Relaxed structures: HgSe

A uniaxial stress strained HgSe along [1-100]. Positive strain is tensile. The atoms and the rest of the lattice relaxed, so that the only stress is the imposed one.

HgSe (P3221), relaxed in HSE06 (VASP):
{"group": "P3_221", "cell": {"a": 4.524, "c": 9.929}, "sites": [["Hg", "3a", 0, 0.2604, "1/3"], ["Se", "3b", 0, 0.5245, "5/6"]]}

HgSe (P3221), +0.8% uniaxial strain along [1-100], relaxed in HSE06 (VASP):
{"group": "C2", "cell": {"a": 7.902, "b": 4.514, "c": 9.922, "beta": 90.26}, "sites": [["Hg", "2a", 0, 0.2585, 0], ["Hg", "4c", 0.129, 0.8697, 0.3334], ["Se", "2b", 0, 0.5245, 0.5], ["Se", "4c", 0.2359, 0.2388, 0.1673]]}

HgSe (P3221), +0.8% uniaxial strain along [1-100], relaxed in PBEsol (VASP):
{"group": "C2", "cell": {"a": 7.441, "b": 4.254, "c": 9.665, "beta": 90.25}, "sites": [["Hg", "2a", 0, 0.3285, 0], ["Hg", "4c", 0.1649, 0.8348, 0.3336], ["Se", "2b", 0, 0.4713, 0.5], ["Se", "4c", 0.2366, 0.7653, 0.8332]]}

HgSe (P3221), +0.8% uniaxial strain along [1-100], relaxed in r2SCAN (VASP):
{"group": "C2", "cell": {"a": 7.707, "b": 4.403, "c": 9.888, "beta": 90.3}, "sites": [["Hg", "2a", 0, 0.2799, 0], ["Hg", "4c", 0.1398, 0.8593, 0.3335], ["Se", "2b", 0, 0.5045, 0.5], ["Se", "4c", 0.2463, 0.2485, 0.1671]]}

HgSe (P3221), +1.6% uniaxial strain along [1-100], relaxed in HSE06 (VASP):
{"group": "C2", "cell": {"a": 7.965, "b": 4.508, "c": 9.914, "beta": 90.49}, "sites": [["Hg", "2a", 0, 0.2568, 0], ["Hg", "4c", 0.1279, 0.8699, 0.3335], ["Se", "2b", 0, 0.5249, 0.5], ["Se", "4c", 0.2342, 0.2393, 0.1677]]}

HgSe (P3221), +1.6% uniaxial strain along [1-100], relaxed in PBEsol (VASP):
{"group": "C2", "cell": {"a": 7.5, "b": 4.246, "c": 9.642, "beta": 90.5}, "sites": [["Hg", "2a", 0, 0.3265, 0], ["Hg", "4c", 0.1646, 0.8348, 0.3339], ["Se", "2b", 0, 0.4719, 0.5], ["Se", "4c", 0.2378, 0.766, 0.833]]}

HgSe (P3221), +1.6% uniaxial strain along [1-100], relaxed in r2SCAN (VASP):
{"group": "C2", "cell": {"a": 7.768, "b": 4.394, "c": 9.873, "beta": 90.59}, "sites": [["Hg", "2a", 0, 0.278, 0], ["Hg", "4c", 0.1389, 0.8594, 0.3337], ["Se", "2b", 0, 0.5047, 0.5], ["Se", "4c", 0.2449, 0.2492, 0.1676]]}

HgSe (P3221), +2.4% uniaxial strain along [1-100], relaxed in HSE06 (VASP):
{"group": "C2", "cell": {"a": 8.027, "b": 4.503, "c": 9.907, "beta": 90.69}, "sites": [["Hg", "2a", 0, 0.2555, 0], ["Hg", "4c", 0.1267, 0.87, 0.3336], ["Se", "2b", 0, 0.5252, 0.5], ["Se", "4c", 0.2326, 0.2397, 0.1681]]}

HgSe (P3221), +2.4% uniaxial strain along [1-100], relaxed in PBEsol (VASP):
{"group": "C2", "cell": {"a": 7.559, "b": 4.24, "c": 9.619, "beta": 90.76}, "sites": [["Hg", "2a", 0, 0.3244, 0], ["Hg", "4c", 0.1642, 0.8349, 0.3342], ["Se", "2b", 0, 0.4725, 0.5], ["Se", "4c", 0.2391, 0.7667, 0.8328]]}

HgSe (P3221), +2.4% uniaxial strain along [1-100], relaxed in r2SCAN (VASP):
{"group": "C2", "cell": {"a": 7.829, "b": 4.386, "c": 9.857, "beta": 90.86}, "sites": [["Hg", "2a", 0, 0.2765, 0], ["Hg", "4c", 0.138, 0.8595, 0.3339], ["Se", "2b", 0, 0.5049, 0.5], ["Se", "4c", 0.2435, 0.2498, 0.168]]}

HgSe (P3221), +2.4% uniaxial strain along [1-100], other dimensions held, relaxed in HSE06 (VASP):
{"group": "C2", "cell": {"a": 8.027, "b": 4.526, "c": 9.935, "beta": 90.0}, "sites": [["Hg", "2a", 0, 0.7469, 0], ["Hg", "4c", 0.1252, 0.1279, 0.6671], ["Se", "2b", 0, 0.4724, 0.5], ["Se", "4c", 0.2316, 0.7625, 0.8336]]}

HgSe (P3221), +2.4% uniaxial strain along [1-100], other dimensions held, relaxed in PBEsol (VASP):
{"group": "C2", "cell": {"a": 7.559, "b": 4.262, "c": 9.69, "beta": 90.0}, "sites": [["Hg", "2a", 0, 0.6789, 0], ["Hg", "4c", 0.1617, 0.162, 0.6663], ["Se", "2b", 0, 0.5241, 0.5], ["Se", "4c", 0.241, 0.2365, 0.1659]]}

HgSe (P3221), +2.4% uniaxial strain along [1-100], other dimensions held, relaxed in r2SCAN (VASP):
{"group": "C2", "cell": {"a": 7.829, "b": 4.414, "c": 9.902, "beta": 90.0}, "sites": [["Hg", "2a", 0, 0.7276, 0], ["Hg", "4c", 0.1354, 0.1375, 0.6669], ["Se", "2b", 0, 0.4915, 0.5], ["Se", "4c", 0.242, 0.753, 0.8338]]}
